Relaxed structures: Sc3In2N5

Films of Sc3In2N5 were cut with (100) or (110) faces. Each has the bulk's composition, and bare surfaces. Indices refer to the conventional cell of the ordered crystal (C2/m). On the cubic axes of the simpler crystal in which Sc and In aren't told apart, (100) is of the type {211} and (110) is of the type {321}. The in-plane lattice was held at the bulk's, and all atoms relaxed.

The (110) surface of Sc3In2N5 (C2/m), 9.1 Å film, relaxed in PBEsol:
30
Lattice="5.526 0 0 -1.8335 6.9563 0 0 0 21.5694" pbc="T T F"
N 2.564 4.05 6.558
Sc 0.835 0.689 6.742
In 3.561 2.372 7.213
N -0.074 5.991 7.267
N 4.586 0.564 7.736
Sc 0.875 4.127 7.713
In 3.554 5.318 8.092
N 1.654 1.784 8.252
N 4.606 3.454 8.997
Sc 0.854 6.937 8.98
N 1.736 4.963 9.493
Sc -0.046 1.502 9.59
In 2.685 2.975 10.223
N -0.894 6.495 10.247
N 3.639 1.001 10.785
Sc -0.04 4.48 10.785
N 0.813 2.464 11.323
In 2.76 5.984 11.346
Sc 1.799 0.501 11.98
N 3.709 3.996 12.076
Sc 4.591 2.022 12.589
N 0.84 5.505 12.572
N 0.099 0.219 13.318
In 1.891 3.642 13.478
N 2.692 1.439 13.834
Sc -0.955 4.833 13.856
N -0.006 2.969 14.302
In 1.884 6.587 14.356
Sc 0.918 1.314 14.827
N 2.881 4.909 15.012
